Relaxed structures from a DFT study of La on Mg's site in MgF2 (P42/mnm)

They can include metastable forms and reference structures, such as a clean host or a free molecule. Learned potentials proposed many of the starting structures, and made any amorphous part.

A periodic cell (F128LaMg63, charge +1), relaxed in r2SCAN:
192
Lattice="-9.2388 -9.2388 0 9.2388 -9.2388 0 0 -9.2388 12.1788" pbc="T T T"
F -3.693 -14.787 1.52
F 0.92 -14.745 1.532
F -5.501 -12.982 1.479
F -0.933 -12.965 1.508
F 3.706 -12.95 1.534
Mg -2.322 -11.546 1.509
Mg 2.304 -11.546 1.514
F -3.765 -10.163 1.49
F 5.5 -10.164 1.534
F 0.905 -10.145 1.5
F -5.566 -8.322 1.532
F -0.927 -8.316 1.498
F 3.724 -8.307 1.508
Mg -2.324 -6.918 1.515
Mg 2.306 -6.917 1.509
F -3.724 -5.521 1.536
F 0.926 -5.471 1.489
F -0.922 -3.675 1.531
Mg -2.315 -16.166 1.551
Mg 2.379 -16.058 1.576
Mg -6.841 -11.634 1.611
Mg 6.81 -11.625 1.576
F -0.913 -17.567 1.714
F -8.208 -10.259 1.961
F 1.392 -17.057 3.046
Mg -0.013 -13.847 3.048
F -3.232 -12.457 3.026
F 1.392 -12.458 3.029
F -1.417 -10.63 3.017
F 3.217 -10.634 3.03
F 7.817 -10.637 3.042
Mg -0.008 -9.231 3.002
Mg 4.605 -9.228 3.048
F -3.236 -7.833 3.025
F 1.389 -7.822 3.016
F -1.408 -6.004 3.024
F 3.218 -6.008 3.026
F -3.227 -17.073 3.062
F -1.407 -15.253 3.062
F 3.23 -15.24 3.102
Mg -4.608 -13.871 3.051
Mg 4.61 -13.854 3.066
F -7.783 -12.531 3.088
F 5.996 -12.475 3.104
F -5.943 -10.699 3.09
Mg -4.616 -9.239 3.053
Mg -0.002 -4.622 3.051
Mg -0.025 -18.456 3.256
Mg -2.319 -11.545 4.546
Mg 2.306 -11.548 4.544
F 0.909 -10.148 4.505
F -0.923 -8.318 4.51
Mg -2.32 -6.921 4.548
Mg 2.306 -6.92 4.546
F 3.686 -17.578 4.562
Mg -2.327 -16.153 4.593
Mg 2.296 -16.169 4.598
F -3.712 -14.766 4.565
F 0.895 -14.773 4.565
F 5.524 -14.768 4.569
F -5.521 -12.959 4.566
F -0.919 -12.94 4.559
F 3.7 -12.945 4.572
F 8.336 -12.928 4.562
Mg -6.917 -11.562 4.608
Mg 6.926 -11.538 4.598
F -3.699 -10.133 4.567
F 5.533 -10.136 4.564
F 3.699 -8.321 4.559
F 0.894 -5.539 4.566
F 0.915 -19.395 4.679
F -0.934 -17.55 4.683
Mg -0.004 -9.237 5.988
F 1.4 -21.707 6.109
F -1.402 -19.871 6.112
F 3.228 -19.88 6.11
Mg 4.613 -18.471 6.086
F -3.24 -17.064 6.104
F 1.389 -17.078 6.113
F 5.999 -17.064 6.063
F -6.022 -15.257 6.07
F 3.214 -15.257 6.099
F -1.415 -15.241 6.105
F 7.824 -15.24 6.064
Mg -4.621 -13.857 6.085
Mg -0.009 -13.853 6.083
Mg 4.615 -13.858 6.083
Mg 9.231 -13.854 6.087
F -3.222 -12.455 6.07
F 1.399 -12.466 6.06
F 6.014 -12.456 6.099
F -1.4 -10.632 6.056
F 3.226 -10.64 6.059
Mg 4.613 -9.233 6.082
F 1.391 -7.839 6.056
Mg -0.005 -18.476 6.182
F 0.915 -10.155 7.491
F -0.933 -8.309 7.486
F -0.92 -22.179 7.609
Mg -2.321 -20.785 7.623
Mg 2.307 -20.787 7.624
F -3.7 -19.372 7.601
F -5.552 -17.578 7.607
F 3.697 -17.561 7.609
Mg -6.941 -16.167 7.57
Mg -2.32 -16.16 7.621
Mg 2.304 -16.16 7.623
Mg 6.911 -16.153 7.576
F -8.343 -14.773 7.604
F -3.714 -14.767 7.6
F 0.893 -14.778 7.604
F 5.525 -14.767 7.603
F 3.715 -12.959 7.603
F -5.537 -12.945 7.596
F -0.903 -12.927 7.608
Mg 2.321 -11.562 7.561
Mg -2.311 -11.536 7.571
F -3.706 -10.135 7.604
F 0.908 -19.389 7.663
F -0.924 -17.557 7.66
Mg -0.024 -9.214 8.913
Mg -0.013 -23.086 9.12
F -3.233 -21.698 9.142
F 1.392 -21.698 9.139
F 3.217 -19.873 9.138
Mg -4.617 -18.478 9.116
Mg 4.605 -18.466 9.121
F -7.846 -17.056 9.121
F -3.237 -17.072 9.145
F 6.011 -17.072 9.107
F 7.831 -15.253 9.106
F -6.007 -15.239 9.067
F -1.408 -15.243 9.146
F 3.217 -15.248 9.143
Mg -4.628 -13.853 9.103
Mg -0.003 -13.861 9.117
Mg 4.629 -13.871 9.117
F -3.242 -12.473 9.064
F 1.455 -12.531 9.082
F 3.295 -10.698 9.079
F -1.421 -10.635 9.128
F -1.418 -19.871 9.153
Mg -0.009 -18.472 9.167
F 1.389 -17.061 9.153
F 1.03 -10.258 10.209
F 8.327 -17.565 10.455
F 0.92 -23.984 10.635
F 3.707 -22.188 10.635
F 5.5 -19.402 10.635
F -5.565 -17.561 10.637
Mg 6.925 -16.166 10.618
Mg -6.86 -16.057 10.592
F -3.723 -14.758 10.633
F 5.546 -14.787 10.648
F -0.922 -12.913 10.638
Mg -2.429 -11.624 10.593
Mg 2.398 -11.634 10.559
F -0.934 -22.205 10.661
Mg -2.323 -20.787 10.659
Mg 2.305 -20.785 10.653
F -3.766 -19.404 10.678
F 0.905 -19.384 10.669
F -0.927 -17.554 10.671
F 3.723 -17.547 10.661
Mg -2.324 -16.157 10.655
Mg 2.305 -16.157 10.66
F 0.924 -14.71 10.68
F 3.739 -12.981 10.689
F 1.513 -26.108 12.173
F -1.345 -24.58 12.174
Mg -0.001 -23.096 12.174
Mg 4.609 -23.094 12.174
F -3.225 -21.71 12.175
F 1.401 -21.704 12.173
F 7.615 -19.991 12.174
F -1.419 -19.87 12.173
F 3.222 -19.881 12.174
F -6.225 -19.758 12.174
Mg -0.008 -18.471 12.174
Mg 4.615 -18.48 12.174
Mg -4.644 -18.446 12.174
F -3.252 -17.056 12.174
F 1.388 -17.059 12.174
F 6.101 -17.138 12.174
F 3.23 -15.255 12.173
F -5.978 -15.22 12.173
F -1.424 -15.228 12.175
Mg 4.667 -13.908 12.174
Mg -0.036 -13.833 12.175
F -3.263 -12.509 12.174
F 1.27 -12.239 12.174
La 0.211 -9.467 12.176

A periodic cell (F52LaMg25, charge +1), relaxed in HSE06:
78
Lattice="9.2388 0 -3.0447 0 4.6194 -9.1341 4.6194 9.2388 0" pbc="T T T"
Mg 6.82 6.992 -10.564
F 10.147 8.278 -10.624
F 8.294 10.074 -10.647
Mg 11.449 11.432 -10.609
F 10.138 12.913 -10.63
F 8.202 5.623 -10.222
F 12.436 12.435 -9.15
Mg 4.607 4.629 -9.123
F 10.658 6.013 -9.143
F 1.653 6.115 -9.134
F 5.932 6.077 -9.079
F 3.291 7.908 -9.132
F 7.766 7.889 -9.09
Mg 9.215 9.195 -9.103
Mg 4.646 9.299 -9.138
F 10.591 10.592 -9.098
F 5.985 10.733 -9.13
F 7.78 12.511 -9.141
Mg 9.26 4.581 -8.929
F 12.96 10.17 -7.691
F 5.503 3.706 -7.625
F 3.724 5.544 -7.587
Mg 6.917 6.928 -7.572
Mg 11.533 6.928 -7.608
Mg 2.438 7.016 -7.559
F 10.13 8.304 -7.592
F 5.545 8.364 -7.627
F 3.695 10.147 -7.613
F 8.31 10.134 -7.611
Mg 6.97 11.547 -7.582
Mg 11.524 11.545 -7.624
F 8.323 5.527 -7.511
F 0.921 3.695 -7.421
F 3.244 3.212 -6.063
F 7.754 3.272 -6.11
Mg 4.62 4.625 -6.09
F 6.022 6.006 -6.071
F 10.611 5.962 -6.114
F 7.853 7.82 -6.063
Mg 9.221 9.229 -6.087
Mg 4.652 9.264 -6.134
F 6.061 10.632 -6.074
F 10.548 10.68 -6.124
Mg 9.21 4.578 -6.021
F 3.244 7.879 -6.037
F 12.831 10.244 -4.984
F 5.572 8.315 -4.651
Mg 2.342 2.285 -4.553
Mg 6.819 2.361 -4.638
F 3.703 5.555 -4.587
Mg 11.447 6.818 -4.602
Mg 6.951 6.9 -4.565
F 10.16 8.304 -4.578
F 0.905 3.646 -4.459
F 5.516 3.743 -4.523
F 10.152 3.65 -4.54
F 8.297 5.445 -4.502
F 8.385 10.152 -4.53
Mg 4.649 9.203 -3.228
F 3.257 3.258 -3.083
Mg 4.591 4.702 -3.061
La 9.036 0.225 -3.036
F 6.214 1.256 -3.036
F 1.457 1.374 -3.012
F 7.954 2.972 -3.03
Mg 9.225 4.537 -3.01
F 10.567 5.938 -3.035
F 6.023 6.032 -3.046
F 12.31 7.651 -3.038
F 3.212 7.806 -3.029
F 7.875 7.805 -3.048
Mg 9.265 9.19 -3.043
F 5.543 8.314 -1.691
F 3.803 0.953 -1.561
Mg 2.449 2.39 -1.562
F 5.525 3.77 -1.567
F 3.685 5.532 -1.526
Mg 6.963 6.909 -1.539

A periodic cell (F52LaMg25, charge -1), relaxed in HSE06:
78
Lattice="9.2388 0 -3.0447 0 4.6194 -9.1341 4.6194 9.2388 0" pbc="T T T"
Mg 6.763 6.864 -10.694
F 10.159 8.311 -10.602
F 8.326 10.13 -10.622
Mg 11.43 11.412 -10.599
F 10.039 12.77 -10.56
F 8.427 5.763 -10.174
F 12.419 12.452 -9.153
Mg 4.593 4.598 -9.133
F 5.948 6.026 -9.083
F 1.516 6.181 -9.115
F 3.293 7.886 -9.132
F 7.763 7.889 -9.101
Mg 9.195 9.186 -9.102
Mg 4.624 9.334 -9.132
F 10.615 10.559 -9.055
F 5.961 10.777 -9.108
F 7.765 12.496 -9.097
Mg 9.288 4.598 -8.927
F 12.978 10.156 -7.705
F 5.495 3.698 -7.625
F 3.709 5.542 -7.605
Mg 6.924 6.932 -7.628
Mg 2.39 6.993 -7.569
F 10.139 8.266 -7.615
F 5.542 8.369 -7.634
F 3.658 10.077 -7.556
F 8.314 10.136 -7.605
Mg 11.54 11.549 -7.592
Mg 6.952 11.554 -7.572
F 8.332 5.518 -7.5
F 0.913 3.665 -7.353
F 3.261 3.222 -6.06
F 7.744 3.264 -6.108
Mg 4.636 4.666 -6.105
F 10.635 5.914 -6.142
F 6.016 6.07 -6.11
F 7.83 7.826 -6.122
Mg 4.666 9.23 -6.127
Mg 9.239 9.185 -6.092
F 6.069 10.61 -6.073
F 10.586 10.617 -6.141
Mg 9.203 4.537 -6.018
F 1.512 5.978 -6.04
F 3.265 7.838 -6.043
F 8.44 1.148 -5.025
F 5.634 3.851 -4.683
F 10.079 8.136 -4.658
F 5.571 8.3 -4.651
Mg 2.383 2.276 -4.558
Mg 11.46 6.764 -4.605
Mg 6.997 6.929 -4.566
F 8.356 10.09 -4.601
Mg 6.759 2.212 -4.504
F 0.883 3.605 -4.468
F 10.15 3.662 -4.534
F 3.766 5.545 -4.545
F 8.339 5.488 -4.533
Mg 2.35 6.907 -4.535
Mg 4.691 9.225 -3.219
F 1.521 1.352 -3.067
F 3.144 3.326 -3.075
Mg 4.721 4.532 -3.059
F 6.078 6.008 -3.063
F 7.911 7.844 -3.064
La 8.892 0.117 -3.034
F 5.343 2.131 -3.011
F 7.88 3.119 -3.028
Mg 9.194 4.543 -3.006
F 10.574 5.891 -3.029
F 12.474 7.359 -3.033
F 3.208 7.836 -3.013
Mg 9.528 9.34 -3.046
F 5.539 8.284 -1.744
Mg 2.414 2.346 -1.553
F 3.694 5.459 -1.6
Mg 6.982 6.956 -1.558
F 3.7 0.864 -1.492
F 5.661 3.91 -1.407

A periodic cell (F52LaMg25, charge -3, net moment 2 μB), relaxed in HSE06:
78
Lattice="9.2388 0 -3.0447 0 4.6194 -9.1341 4.6194 9.2388 0" pbc="T T T"
Mg 6.774 6.925 -10.674
F 10.142 8.316 -10.608
F 8.366 10.164 -10.638
Mg 11.507 11.602 -10.644
F 9.789 12.597 -10.448
F 8.424 5.878 -10.154
F 3.791 11.469 -9.163
Mg 4.564 4.622 -9.147
F 5.95 6.043 -9.064
F 1.499 6.109 -9.125
F 3.216 7.934 -9.137
F 7.76 7.971 -9.071
Mg 9.225 9.243 -9.112
Mg 4.476 9.521 -9.141
F 10.643 10.588 -9.054
F 6.131 10.665 -9.094
Mg 9.239 4.628 -8.954
F 12.447 12.476 -8.985
F 7.664 12.59 -9.05
F 12.981 10.145 -7.662
F 5.464 3.706 -7.627
F 3.71 5.569 -7.613
Mg 2.338 6.976 -7.607
Mg 6.882 6.995 -7.641
F 10.124 8.265 -7.639
F 5.467 8.388 -7.64
F 8.365 10.194 -7.594
Mg 11.533 11.54 -7.572
Mg 6.933 11.558 -7.562
F 8.344 5.596 -7.489
F 3.542 10.012 -7.388
F 0.894 3.623 -7.302
F 3.257 3.21 -6.056
F 7.762 3.31 -6.131
Mg 4.622 4.676 -6.128
F 10.661 5.925 -6.136
F 1.499 5.956 -6.057
F 6.003 6.094 -6.122
F 3.25 7.767 -6.051
F 7.721 7.919 -6.15
Mg 4.636 9.185 -6.085
Mg 9.231 9.196 -6.095
F 6.075 10.569 -6.061
F 10.601 10.623 -6.131
Mg 9.237 4.576 -6.035
F 8.475 1.251 -5.009
F 5.676 3.867 -4.775
F 9.868 7.959 -4.789
Mg 2.378 2.242 -4.561
F 3.759 5.479 -4.575
F 8.352 5.515 -4.555
Mg 6.991 6.934 -4.565
Mg 11.574 6.933 -4.572
F 5.553 8.287 -4.612
F 8.411 10.116 -4.584
Mg 6.805 2.228 -4.49
F 0.9 3.636 -4.486
F 10.136 3.658 -4.544
Mg 2.338 6.848 -4.549
F 3.248 7.824 -3.168
Mg 4.661 9.224 -3.151
F 1.512 1.319 -3.084
F 3.117 3.252 -3.09
Mg 4.765 4.394 -3.061
F 6.103 5.945 -3.065
F 7.869 7.836 -3.072
Mg 9.758 9.152 -3.057
F 5.411 2.343 -3.016
F 7.85 3.26 -3.014
Mg 9.246 4.602 -3.023
F 10.667 5.909 -3.043
La 13.316 9.214 -3.013
F 3.623 5.363 -1.8
F 5.544 8.244 -1.747
F 3.756 0.916 -1.518
Mg 2.376 2.303 -1.542
Mg 6.992 6.962 -1.543
F 5.606 3.931 -1.283

A periodic cell (F52LaMg25, charge -2, net moment 1 μB), relaxed in HSE06:
78
Lattice="9.2388 0 -3.0447 0 4.6194 -9.1341 4.6194 9.2388 0" pbc="T T T"
Mg 6.816 6.94 -10.641
F 10.147 8.324 -10.606
F 8.343 10.144 -10.628
Mg 11.501 11.674 -10.627
F 9.796 12.652 -10.453
F 8.464 5.867 -10.213
Mg 4.508 9.477 -9.162
Mg 4.556 4.629 -9.111
F 5.96 6.04 -9.075
F 1.5 6.136 -9.106
F 3.242 7.921 -9.113
F 7.778 7.945 -9.063
Mg 9.236 9.242 -9.104
F 10.654 10.596 -9.078
F 6.05 10.722 -9.103
F 7.817 3.254 -8.951
F 7.674 12.574 -9.05
Mg 9.239 4.631 -8.948
F 12.961 10.132 -7.678
F 5.457 3.7 -7.605
F 3.708 5.575 -7.587
Mg 2.346 6.988 -7.582
Mg 6.887 6.981 -7.622
F 10.149 8.287 -7.619
F 5.485 8.392 -7.647
F 8.349 10.172 -7.593
Mg 11.514 11.531 -7.565
Mg 6.939 11.554 -7.56
F 8.32 5.572 -7.496
F 3.634 10.15 -7.497
F 0.916 3.651 -7.302
F 10.614 5.919 -6.179
F 7.746 3.27 -6.09
Mg 4.615 4.667 -6.103
F 6.005 6.072 -6.111
F 3.242 7.831 -6.053
F 7.783 7.865 -6.117
Mg 4.626 9.235 -6.128
Mg 9.232 9.186 -6.082
F 6.078 10.576 -6.063
F 10.58 10.617 -6.113
F 3.257 3.206 -6.047
Mg 9.198 4.547 -6.042
F 1.502 5.98 -6.037
F 13.011 10.371 -5.032
F 5.643 3.832 -4.723
F 10.062 8.073 -4.733
F 5.541 8.285 -4.654
Mg 2.368 2.24 -4.563
F 3.764 5.516 -4.551
Mg 11.487 6.728 -4.636
Mg 6.972 6.918 -4.561
F 8.397 10.088 -4.563
Mg 6.805 2.225 -4.501
F 0.896 3.632 -4.479
F 10.15 3.678 -4.545
F 8.353 5.507 -4.546
Mg 2.353 6.894 -4.545
Mg 4.684 9.216 -3.199
F 1.485 1.347 -3.071
F 3.172 3.206 -3.107
Mg 4.755 4.41 -3.066
F 6.083 5.96 -3.055
F 7.897 7.828 -3.095
F 5.462 2.189 -2.979
F 7.872 3.193 -3.025
Mg 9.235 4.59 -3.009
F 10.634 5.94 -3.023
F 3.222 7.812 -3.037
Mg 9.633 9.246 -3.011
La 13.435 9.225 -3.025
F 3.565 5.244 -1.77
F 5.59 8.274 -1.78
F 3.73 0.906 -1.502
Mg 2.386 2.327 -1.538
Mg 7.01 6.966 -1.549
F 5.639 3.93 -1.332
F 3.657 7.018 -0.3

A periodic cell (F52LaMg25, net moment 1 μB), relaxed in HSE06:
78
Lattice="9.2388 0 -3.0447 0 4.6194 -9.1341 4.6194 9.2388 0" pbc="T T T"
La 9.241 4.621 -12.169
Mg 6.883 6.945 -10.631
F 10.147 8.305 -10.63
F 8.342 10.125 -10.632
Mg 11.432 11.449 -10.61
F 10.117 12.924 -10.628
F 8.231 5.585 -10.253
Mg 4.661 9.295 -9.16
Mg 4.606 4.648 -9.131
F 10.661 6.048 -9.131
F 5.941 6.078 -9.104
F 1.659 6.177 -9.136
F 3.289 7.934 -9.137
F 7.782 7.879 -9.108
Mg 9.217 9.196 -9.11
F 10.599 10.593 -9.092
F 6.056 10.653 -9.142
F 12.416 12.438 -9.139
F 7.821 12.497 -9.137
Mg 9.232 4.617 -8.928
F 12.955 10.186 -7.725
F 5.517 3.726 -7.635
F 3.723 5.553 -7.582
Mg 6.911 6.937 -7.601
Mg 2.42 7.031 -7.568
F 10.138 8.309 -7.597
F 5.531 8.354 -7.636
F 8.329 10.135 -7.614
F 3.711 10.176 -7.634
Mg 6.977 11.544 -7.592
Mg 11.521 11.554 -7.611
F 8.309 5.54 -7.501
F 1.002 3.655 -7.204
Mg 4.653 9.275 -6.155
F 3.298 3.181 -6.062
F 7.771 3.261 -6.104
Mg 4.637 4.618 -6.092
F 6.021 6.019 -6.088
F 10.618 5.966 -6.128
F 7.841 7.839 -6.094
F 3.244 7.892 -6.052
Mg 9.225 9.24 -6.09
F 6.091 10.596 -6.076
F 10.564 10.677 -6.119
Mg 9.21 4.583 -6.026
F 12.859 10.201 -4.978
F 5.554 8.317 -4.681
Mg 2.341 2.303 -4.57
Mg 6.885 2.314 -4.589
F 5.533 3.722 -4.567
F 3.725 5.548 -4.584
Mg 11.443 6.827 -4.613
Mg 2.311 6.929 -4.568
Mg 6.952 6.92 -4.581
F 10.141 8.305 -4.599
F 0.907 3.671 -4.456
F 10.151 3.68 -4.546
F 8.332 5.504 -4.545
F 8.345 10.132 -4.546
Mg 4.63 9.24 -3.254
F 3.263 3.264 -3.089
Mg 4.646 4.661 -3.071
F 6.08 5.979 -3.073
F 7.92 7.78 -3.077
Mg 9.256 9.209 -3.05
F 1.446 1.419 -3.041
F 6.04 1.361 -3.045
F 7.804 3.208 -3.04
Mg 9.201 4.563 -3.02
F 10.572 5.924 -3.044
F 12.207 7.678 -3.045
F 3.201 7.809 -3.05
F 5.63 8.273 -1.928
F 3.746 0.934 -1.554
Mg 2.431 2.409 -1.57
F 3.715 5.551 -1.551
Mg 6.979 6.913 -1.551
F 5.52 3.733 -1.548

A periodic cell (F52LaMg25, charge +1), relaxed in DD-RSH-CAM:
78
Lattice="9.2388 0 -3.0447 0 4.6194 -9.1341 4.6194 9.2388 0" pbc="T T T"
Mg 6.825 6.991 -10.552
F 10.144 8.289 -10.628
F 8.305 10.071 -10.647
Mg 11.449 11.432 -10.612
F 10.13 12.918 -10.633
F 8.211 5.618 -10.237
Mg 4.609 4.63 -9.12
F 10.665 6.024 -9.14
F 1.643 6.14 -9.134
F 5.943 6.077 -9.08
F 3.29 7.907 -9.133
F 7.768 7.881 -9.087
Mg 9.216 9.197 -9.1
Mg 4.643 9.299 -9.138
F 10.597 10.599 -9.104
F 5.994 10.732 -9.13
F 12.426 12.427 -9.146
F 7.775 12.5 -9.141
Mg 9.252 4.59 -8.928
F 12.963 10.161 -7.694
F 5.496 3.712 -7.623
F 3.729 5.541 -7.588
Mg 6.917 6.929 -7.572
Mg 11.536 6.927 -7.608
Mg 2.439 7.016 -7.564
F 10.126 8.309 -7.593
F 5.536 8.371 -7.626
F 3.7 10.142 -7.613
F 8.319 10.129 -7.608
Mg 6.971 11.541 -7.576
Mg 11.52 11.543 -7.624
F 8.329 5.521 -7.511
F 0.92 3.698 -7.403
F 3.241 3.207 -6.063
F 7.755 3.261 -6.112
Mg 4.617 4.629 -6.089
F 6.027 6.013 -6.072
F 10.618 5.971 -6.107
F 7.844 7.816 -6.063
Mg 9.222 9.225 -6.086
Mg 4.65 9.264 -6.134
F 6.065 10.637 -6.07
F 10.558 10.678 -6.122
Mg 9.209 4.581 -6.025
F 3.238 7.869 -6.045
F 12.838 10.238 -4.97
Mg 2.342 2.292 -4.553
Mg 6.822 2.362 -4.65
F 3.71 5.546 -4.579
Mg 11.45 6.817 -4.598
Mg 6.946 6.902 -4.568
F 5.558 8.325 -4.646
F 10.152 8.306 -4.572
F 0.899 3.663 -4.465
F 5.515 3.741 -4.531
F 10.147 3.663 -4.541
F 8.307 5.443 -4.506
F 8.386 10.144 -4.531
Mg 4.641 9.212 -3.232
F 3.253 3.249 -3.075
Mg 4.598 4.69 -3.061
La 9.047 0.206 -3.031
F 6.216 1.269 -3.037
F 1.461 1.39 -3.016
F 7.947 2.972 -3.03
Mg 9.23 4.547 -3.012
F 10.572 5.941 -3.035
F 6.03 6.03 -3.049
F 12.292 7.652 -3.038
F 3.204 7.799 -3.032
F 7.865 7.797 -3.049
Mg 9.255 9.186 -3.043
F 5.539 8.318 -1.71
F 3.802 0.943 -1.557
Mg 2.449 2.392 -1.558
F 5.524 3.765 -1.559
F 3.694 5.526 -1.531
Mg 6.962 6.904 -1.544

A periodic cell (F52LaMg25, charge -1), relaxed in DD-RSH-CAM:
78
Lattice="9.2388 0 -3.0447 0 4.6194 -9.1341 4.6194 9.2388 0" pbc="T T T"
Mg 6.769 6.89 -10.684
F 10.148 8.315 -10.603
F 8.328 10.12 -10.618
Mg 11.42 11.407 -10.598
F 10.036 12.783 -10.552
F 8.433 5.744 -10.164
Mg 4.593 4.598 -9.129
F 5.956 6.038 -9.083
F 1.527 6.19 -9.118
F 3.283 7.889 -9.128
F 7.764 7.885 -9.087
Mg 9.196 9.185 -9.1
Mg 4.614 9.335 -9.127
F 10.614 10.566 -9.059
F 5.965 10.776 -9.104
F 12.41 12.434 -9.144
F 7.758 12.486 -9.1
Mg 9.29 4.603 -8.92
F 12.982 10.14 -7.708
F 5.487 3.708 -7.623
F 3.712 5.539 -7.606
Mg 6.923 6.933 -7.622
Mg 2.386 6.995 -7.571
F 10.137 8.28 -7.613
F 5.533 8.375 -7.63
F 3.667 10.082 -7.555
F 8.321 10.128 -7.603
Mg 6.953 11.547 -7.568
Mg 11.537 11.546 -7.595
F 8.338 5.509 -7.497
F 0.917 3.662 -7.329
F 3.255 3.212 -6.064
F 7.748 3.255 -6.119
Mg 4.631 4.67 -6.107
F 10.639 5.923 -6.136
F 6.023 6.069 -6.112
F 3.258 7.834 -6.053
F 7.823 7.82 -6.116
Mg 4.661 9.231 -6.128
Mg 9.24 9.182 -6.093
F 6.078 10.61 -6.068
F 10.592 10.628 -6.139
Mg 9.203 4.539 -6.023
F 1.514 5.997 -6.035
F 13.073 10.369 -5.041
F 5.609 3.848 -4.693
F 10.076 8.143 -4.666
F 5.566 8.305 -4.656
Mg 2.389 2.276 -4.56
Mg 11.451 6.758 -4.605
Mg 6.991 6.92 -4.566
F 8.384 10.098 -4.6
Mg 6.768 2.236 -4.514
F 0.895 3.628 -4.468
F 10.142 3.67 -4.54
F 3.76 5.53 -4.549
F 8.341 5.479 -4.543
Mg 2.35 6.906 -4.536
Mg 4.698 9.227 -3.229
F 1.535 1.361 -3.076
F 3.157 3.298 -3.069
Mg 4.715 4.521 -3.057
F 6.081 5.992 -3.067
F 7.889 7.815 -3.065
La 8.917 0.098 -3.037
F 5.385 2.156 -3.011
F 7.863 3.152 -3.025
Mg 9.193 4.549 -3.009
F 10.558 5.896 -3.026
F 12.426 7.367 -3.033
F 3.204 7.817 -3.023
Mg 9.541 9.364 -3.046
F 5.544 8.278 -1.77
F 3.692 5.454 -1.596
Mg 6.978 6.941 -1.565
F 3.726 0.877 -1.487
Mg 2.414 2.349 -1.549
F 5.634 3.91 -1.392

A periodic cell (F52LaMg25, charge -2, net moment 1 μB), relaxed in DD-RSH-CAM:
78
Lattice="9.2388 0 -3.0447 0 4.6194 -9.1341 4.6194 9.2388 0" pbc="T T T"
Mg 6.826 6.961 -10.625
F 10.146 8.344 -10.605
F 8.342 10.14 -10.623
Mg 11.49 11.662 -10.609
F 9.811 12.682 -10.436
F 8.452 5.855 -10.196
Mg 4.507 9.473 -9.167
Mg 4.55 4.633 -9.102
F 5.96 6.061 -9.068
F 1.516 6.168 -9.106
F 3.236 7.928 -9.109
F 7.776 7.943 -9.052
Mg 9.233 9.243 -9.101
F 10.65 10.609 -9.072
F 6.031 10.74 -9.095
F 7.68 12.548 -9.052
F 7.815 3.235 -8.924
Mg 9.231 4.629 -8.942
F 12.965 10.119 -7.684
F 5.452 3.718 -7.6
F 3.703 5.569 -7.585
Mg 2.345 6.997 -7.581
Mg 6.886 6.983 -7.614
F 10.143 8.303 -7.622
F 5.487 8.401 -7.632
F 8.344 10.159 -7.591
Mg 11.512 11.531 -7.556
Mg 6.94 11.551 -7.552
F 8.32 5.556 -7.493
F 3.651 10.154 -7.506
F 0.939 3.655 -7.265
F 10.62 5.919 -6.186
F 7.75 3.261 -6.086
Mg 4.611 4.668 -6.105
F 6.007 6.075 -6.11
F 3.237 7.832 -6.062
F 7.782 7.853 -6.114
Mg 4.626 9.239 -6.128
Mg 9.232 9.183 -6.084
F 6.083 10.584 -6.055
F 10.577 10.632 -6.112
F 3.258 3.189 -6.045
Mg 9.198 4.55 -6.046
F 1.495 6.007 -6.039
F 12.992 10.343 -5.049
F 10.058 8.067 -4.758
F 5.621 3.832 -4.732
Mg 11.482 6.713 -4.658
F 5.543 8.298 -4.655
Mg 2.371 2.24 -4.56
F 3.754 5.501 -4.567
F 8.354 5.495 -4.552
Mg 2.348 6.892 -4.556
Mg 6.967 6.912 -4.564
F 8.409 10.082 -4.563
Mg 6.817 2.249 -4.513
F 0.898 3.652 -4.475
F 10.15 3.694 -4.55
Mg 4.682 9.219 -3.208
F 1.483 1.36 -3.073
F 3.191 3.174 -3.104
Mg 4.755 4.398 -3.068
F 6.09 5.949 -3.066
F 3.216 7.79 -3.064
F 7.884 7.789 -3.088
F 5.522 2.226 -2.982
F 7.883 3.198 -3.022
Mg 9.236 4.598 -3.011
F 10.62 5.954 -3.029
Mg 9.622 9.233 -3.011
La 13.475 9.199 -3.016
F 3.579 5.228 -1.781
F 5.587 8.267 -1.807
Mg 6.991 6.95 -1.552
F 3.74 0.919 -1.486
Mg 2.389 2.336 -1.535
F 5.627 3.934 -1.325
F 3.62 7.003 -0.34
